Relaxed structures: Sn2Si2Ge3

One point defect at a time was put into Sn2Si2Ge3: Si vacancy (site 2 of 4); Si vacancy (site 3 of 4); Ge vacancy (site 5 of 6). The perfect cell has 42 atoms. Its lattice was held, and the atoms relaxed.

Sn2Si2Ge3 (P1), relaxed in PBEsol (our DFT code):
42
Lattice="-6.2162 -3.5917 -0.0016 -6.2162 3.5917 0.0016 2.0721 -1.208 -23.6633" pbc="T T T"
Ge -8.288 -0.01 -22.485
Ge -4.144 -0.01 -22.485
Ge 0 -0.01 -22.485
Si -4.144 -2.404 -21.775
Si -6.216 1.187 -21.773
Si -2.072 1.187 -21.773
Si -4.144 -2.403 -19.428
Si -6.216 1.188 -19.426
Si -2.072 1.188 -19.426
Ge -6.217 -1.206 -18.719
Ge -2.073 -1.206 -18.719
Ge -4.145 2.386 -18.717
Ge -6.217 -1.205 -16.255
Ge -2.073 -1.205 -16.255
Ge -4.145 2.387 -16.253
Ge -8.289 -0.007 -15.499
Ge -4.145 -0.007 -15.499
Ge -0.001 -0.007 -15.499
Si -8.289 -0.007 -13.099
Si -4.145 -0.007 -13.099
Si 0 -0.007 -13.099
Sn -4.144 -2.401 -12.192
Sn -6.216 1.191 -12.191
Sn -2.072 1.191 -12.191
Sn -4.144 -2.399 -9.372
Sn -6.216 1.193 -9.37
Sn -2.072 1.193 -9.37
Si -6.216 -1.201 -8.453
Si -2.072 -1.201 -8.453
Si -4.144 2.391 -8.452
Sn -6.216 -1.2 -5.868
Sn -2.072 -1.2 -5.868
Sn -4.144 2.392 -5.866
Ge -8.288 -0.002 -4.881
Ge -4.143 -0.002 -4.881
Ge 0.001 -0.002 -4.881
Sn -8.287 -0.001 -2.258
Sn -4.143 -0.001 -2.258
Sn 0.001 -0.001 -2.258
Ge -4.144 -2.395 -1.28
Ge -6.216 1.197 -1.279
Ge -2.071 1.197 -1.279

Sn2Si2Ge3 (P1), relaxed in LDA (CP2K):
42
Lattice="-6.1376 -3.5391 -0.0003 -6.1376 3.5391 0.0003 2.0459 -1.1818 -23.3302" pbc="T T T"
Ge -6.137 -3.54 -22.201
Ge -8.183 -0.001 -22.201
Ge -4.091 -0.001 -22.201
Si -4.091 -2.361 -21.486
Si -6.137 1.178 -21.486
Si -2.045 1.178 -21.486
Si -4.092 -2.361 -19.16
Si -6.138 1.178 -19.159
Si -2.046 1.178 -19.159
Ge -6.138 -1.182 -18.444
Ge -2.046 -1.182 -18.444
Ge -4.092 2.358 -18.444
Ge -6.138 -1.181 -16.016
Ge -2.047 -1.181 -16.016
Ge -4.093 2.358 -16.016
Ge -8.184 -0.002 -15.264
Ge -4.093 -0.002 -15.264
Ge -0.001 -0.002 -15.264
Si -8.184 -0.001 -12.89
Si -4.092 -0.001 -12.89
Si 0 -0.001 -12.89
Sn -4.092 -2.362 -11.998
Sn -6.138 1.177 -11.998
Sn -2.046 1.177 -11.998
Sn -8.184 -2.359 -9.228
Sn -4.092 -2.359 -9.228
Sn -6.138 1.18 -9.228
Si -6.138 -1.18 -8.328
Si -2.046 -1.18 -8.328
Si -4.092 2.359 -8.327
Sn -6.137 -1.181 -5.775
Sn -2.045 -1.181 -5.775
Sn -4.091 2.358 -5.775
Ge -8.183 -0.003 -4.824
Ge -4.091 -0.003 -4.824
Ge 0.001 -0.003 -4.824
Sn -6.137 -3.538 -2.237
Sn -8.183 0.001 -2.237
Sn -4.091 0.001 -2.237
Ge -4.091 -2.36 -1.293
Ge -6.137 1.18 -1.292
Ge -2.045 1.18 -1.292

A neutral Si vacancy (site 2 of 4) in Sn2Si2Ge3 (P1), 42-atom cell, relaxed in PBEsol (our DFT code):
41
Lattice="-6.2162 -3.5917 -0.0016 -6.2162 3.5917 0.0016 2.0721 -1.208 -23.6633" pbc="T T T"
Ge -4.144 -0.015 -22.461
Ge 0.003 -0.011 -22.461
Ge -8.284 -0.015 -22.445
Si -4.146 -2.405 -21.721
Si -6.207 1.188 -21.717
Si -2.07 1.175 -21.717
Si -4.143 -2.408 -19.351
Si -6.202 1.185 -19.348
Si -2.066 1.17 -19.347
Ge -10.332 -1.201 -18.61
Ge -6.228 -1.203 -18.618
Ge -2.065 -1.24 -18.607
Ge -10.334 -1.207 -16.107
Ge -6.218 -1.21 -16.121
Ge -2.063 -1.237 -16.102
Ge -4.138 -0.019 -15.37
Ge 0.01 -0.016 -15.37
Ge -8.269 -0.029 -15.15
Si -6.217 -3.59 -12.968
Si -4.152 -0.003 -12.966
Sn -3.791 -2.598 -12.404
Sn -8.296 -1.973 -12.44
Sn -6.59 0.991 -12.429
Sn -8.296 -2.364 -9.545
Sn -4.136 -2.398 -9.529
Sn -6.243 1.192 -9.54
Si -6.221 -1.192 -8.57
Si -2.079 -1.179 -8.574
Si -4.16 2.396 -8.571
Sn -6.213 -1.2 -5.964
Sn -2.075 -1.18 -5.967
Sn -4.159 2.388 -5.964
Ge -8.295 0.005 -4.964
Ge -6.218 -3.588 -4.934
Ge -4.148 0 -4.932
Sn -6.216 -3.589 -2.285
Sn -8.292 0.002 -2.308
Sn -4.146 -0.002 -2.283
Ge -8.29 -2.387 -1.279
Ge -4.143 -2.395 -1.264
Ge -6.222 1.197 -1.276

A neutral Si vacancy (site 2 of 4) in Sn2Si2Ge3 (P1), 42-atom cell, relaxed in LDA (CP2K):
41
Lattice="-6.1376 -3.5391 -0.0003 -6.1376 3.5391 0.0003 2.0459 -1.1818 -23.3302" pbc="T T T"
Ge -8.178 -0.011 -22.166
Ge -4.089 -0.011 -22.18
Ge 0.005 -0.008 -22.181
Si -4.09 -2.368 -21.44
Si -6.127 1.173 -21.437
Si -2.041 1.16 -21.437
Si -4.087 -2.373 -19.09
Si -6.122 1.168 -19.088
Si -2.037 1.153 -19.086
Ge -10.199 -1.186 -18.352
Ge -6.146 -1.187 -18.362
Ge -2.036 -1.224 -18.342
Ge -6.132 -1.201 -15.905
Ge -2.033 -1.223 -15.872
Ge -4.065 2.342 -15.888
Ge -4.085 -0.025 -15.156
Ge 0.016 -0.02 -15.156
Ge -8.158 -0.047 -14.956
Si -6.134 -3.516 -12.783
Si -4.113 0.005 -12.783
Sn -3.761 -2.534 -12.165
Sn -8.204 -1.957 -12.225
Sn -6.487 1.02 -12.193
Sn -8.197 -2.309 -9.378
Sn -4.089 -2.346 -9.352
Sn -6.168 1.193 -9.364
Si -10.247 -1.162 -8.433
Si -6.149 -1.159 -8.435
Si -2.058 -1.146 -8.437
Sn -6.138 -1.175 -5.862
Sn -2.05 -1.154 -5.864
Sn -4.107 2.361 -5.86
Ge -6.141 -3.53 -4.865
Ge -8.191 0.011 -4.894
Ge -4.098 0.005 -4.864
Sn -6.137 -3.537 -2.258
Sn -8.186 0.003 -2.279
Sn -4.094 -0.002 -2.257
Ge -8.184 -2.356 -1.296
Ge -4.09 -2.363 -1.282
Ge -6.142 1.177 -1.294

A neutral Si vacancy (site 3 of 4) in Sn2Si2Ge3 (P1), 42-atom cell, relaxed in PBEsol (our DFT code):
41
Lattice="-6.2162 -3.5917 -0.0016 -6.2162 3.5917 0.0016 2.0721 -1.208 -23.6633" pbc="T T T"
Ge -0.001 -0.141 -22.268
Ge -8.175 0.056 -22.269
Ge -4.254 0.053 -22.275
Si -4.144 -2.403 -21.833
Si -2.073 1.188 -21.831
Si -6.22 1.192 -20.299
Si -4.146 -2.401 -19.512
Si -2.074 1.19 -19.51
Ge -1.999 -1.247 -18.974
Ge -6.219 -1.115 -18.978
Ge -4.223 2.344 -18.976
Ge -6.22 -1.154 -16.478
Ge -2.035 -1.226 -16.474
Ge -4.19 2.365 -16.476
Ge -6.219 -3.574 -15.664
Ge -8.311 -0.016 -15.662
Ge -4.13 -0.015 -15.661
Si -6.215 -3.582 -13.235
Si -8.302 -0.017 -13.233
Si -4.131 -0.015 -13.233
Sn -4.142 -2.4 -12.28
Sn -6.217 1.192 -12.324
Sn -2.072 1.189 -12.278
Sn -4.137 -2.397 -9.42
Sn -6.22 1.195 -9.447
Sn -2.071 1.186 -9.418
Si -6.215 -1.196 -8.488
Si -2.066 -1.205 -8.46
Si -4.148 2.387 -8.486
Sn -6.214 -1.197 -5.873
Sn -4.145 2.389 -5.872
Sn -2.067 -1.203 -5.834
Ge -6.201 -3.585 -4.826
Ge -8.289 -0.02 -4.824
Ge -4.153 0.003 -4.825
Sn -6.204 -3.587 -2.164
Sn -8.287 -0.015 -2.161
Sn -4.15 0.002 -2.164
Ge -4.106 -2.375 -1.086
Ge -6.248 1.215 -1.09
Ge -2.07 1.154 -1.084

A neutral Si vacancy (site 3 of 4) in Sn2Si2Ge3 (P1), 42-atom cell, relaxed in LDA (CP2K):
41
Lattice="-6.1376 -3.5391 -0.0003 -6.1376 3.5391 0.0003 2.0459 -1.1818 -23.3302" pbc="T T T"
Ge 0 -0.122 -22.011
Ge -8.081 0.058 -22.014
Ge -4.188 0.054 -22.02
Si -4.092 -2.362 -21.546
Si -2.046 1.177 -21.546
Si -6.142 1.183 -19.89
Si -8.185 -2.359 -19.245
Si -4.093 -2.359 -19.244
Ge -1.988 -1.214 -18.675
Ge -6.14 -1.108 -18.677
Ge -4.156 2.324 -18.676
Ge -2.009 -1.202 -16.214
Ge -6.14 -1.132 -16.216
Ge -4.135 2.337 -16.216
Ge -6.14 -3.519 -15.419
Ge -8.203 -0.01 -15.418
Ge -4.078 -0.009 -15.418
Si -6.137 -3.525 -13.017
Si -8.196 -0.008 -13.017
Si -4.081 -0.007 -13.017
Sn -4.091 -2.36 -12.087
Sn -6.138 1.178 -12.125
Sn -2.046 1.177 -12.087
Sn -4.087 -2.358 -9.283
Sn -6.14 1.181 -9.305
Sn -2.045 1.174 -9.282
Si -6.136 -1.177 -8.368
Si -4.094 2.355 -8.367
Si -2.041 -1.184 -8.346
Sn -6.136 -1.178 -5.788
Sn -2.042 -1.182 -5.758
Sn -4.092 2.357 -5.788
Ge -6.125 -3.533 -4.781
Ge -8.184 -0.016 -4.78
Ge -4.099 0.003 -4.782
Sn -6.128 -3.534 -2.158
Sn -8.183 -0.011 -2.157
Sn -4.096 0.002 -2.16
Ge -4.056 -2.342 -1.125
Ge -2.044 1.137 -1.124
Ge -6.168 1.196 -1.131
